Relaxed structures: Ti2N2O

In Ti2N2O, a fraction x of the O atoms was replaced by S. Every composition used one cell of 10 atoms with 2 of these sites, and the atoms and the lattice relaxed.

Ti4N4SO (Cm), relaxed in r2SCAN (our DFT code):
{"group": "Cm", "cell": {"a": 5.911, "b": 10.61, "c": 5.337, "beta": 90.92}, "sites": [["N", "4b", 0.0954, 0.2322, 0.6173], ["N", "4b", 0.3609, 0.2995, 0.1202], ["O", "2a", 0.3046, 0.5, 0.7052], ["S", "2a", 0.3209, 0, 0.209], ["Ti", "4b", 0.1499, 0.1902, 0.2782], ["Ti", "4b", 0.3311, 0.3324, 0.77]]}

Ti4N4SO (Cm), relaxed in LDA (CP2K):
{"group": "Cm", "cell": {"a": 5.782, "b": 10.487, "c": 5.285, "beta": 91.26}, "sites": [["N", "4b", 0.0919, 0.2315, 0.6165], ["N", "4b", 0.3616, 0.3011, 0.1209], ["O", "2a", 0.2971, 0.5, 0.6993], ["S", "2a", 0.3324, 0, 0.2108], ["Ti", "4b", 0.1545, 0.1885, 0.2796], ["Ti", "4b", 0.3273, 0.333, 0.7707]]}

Ti2N2S (Cmc21), relaxed in r2SCAN (our DFT code):
{"group": "Cmc2_1", "cell": {"a": 11.405, "b": 5.934, "c": 5.332}, "sites": [["N", "8b", 0.2174, 0.125, 0.131], ["S", "4a", 0, 0.2722, 0.6633], ["Ti", "8b", 0.1829, 0.156, 0.7837]]}

Ti2N2S (Cmc21), relaxed in LDA (CP2K):
{"group": "Cmc2_1", "cell": {"a": 11.116, "b": 5.791, "c": 5.224}, "sites": [["N", "8b", 0.2125, 0.1305, 0.1401], ["S", "4a", 0, 0.285, 0.6375], ["Ti", "8b", 0.1791, 0.1576, 0.7875]]}
